Computed properties of Sn8Sb4Br3Cl (R-3m)

This crystal was modelled from Sn2AsCl (R-3m; itself made from SnTe by substitution) by replacing As by Sb, then replacing 75% of the Cl by Br in an ordered pattern.

How was it computed?
We optimised the atoms and lattice with plane-wave PBE in VASP, keeping the symmetry. For comparison we relaxed it with the machine-learned potential MACE-MPA-0.

Computing times, on virtual CPUs of a shared server
Method | k-points | One run
PBE (VASP) | 3×3×3 | 5.8 min on 2 CPUs
SCAN (VASP) | 3×3×3 | 3.9 min on 2 CPUs
MACE-MPA-0 | n/a | under 1 s on 1 CPU
One run is the wall time to compute the 16-atom cell from scratch, at fixed geometry with those k-points, plus any analysis of its bands, orbitals and charges, which differs between methods.

The formation energy's elemental references include the Br2 molecule.

Where are the atoms?
{"space_group": "R-3m (No. 166, hexagonal axes)", "abc_angstrom": [8.99, 8.99, 21.904], "angles": [90, 90, 120], "sites": [["Br", "9e", 0, 0.5, 0], ["Cl", "3a", 0, 0, 0], ["Sb", "3b", 0, 0, 0.5], ["Sb", "9d", 0, 0.5, 0.5], ["Sn", "18h", 0.1654, 0.3307, 0.091], ["Sn", "6c", 0, 0, 0.2415]]}

What does the calculation predict?
Property | Method and value
Formation energy (eV/atom) | PBE gives −0.287, MACE-MPA-0 gives −0.286
Volume per atom (Å³) | PBE gives 31.94, MACE-MPA-0 gives 31.74
Bulk modulus (GPa) | MACE-MPA-0 gives 31

It has no band gap in PBE. Local-orbital LDA in the program SIESTA disagrees on the volume per atom, giving 29.34 Å³.

What is known of its stability?
At 0 K, MACE-MPA-0 finds it unstable, with imaginary vibration at the zone centre (down to 48i cm⁻¹).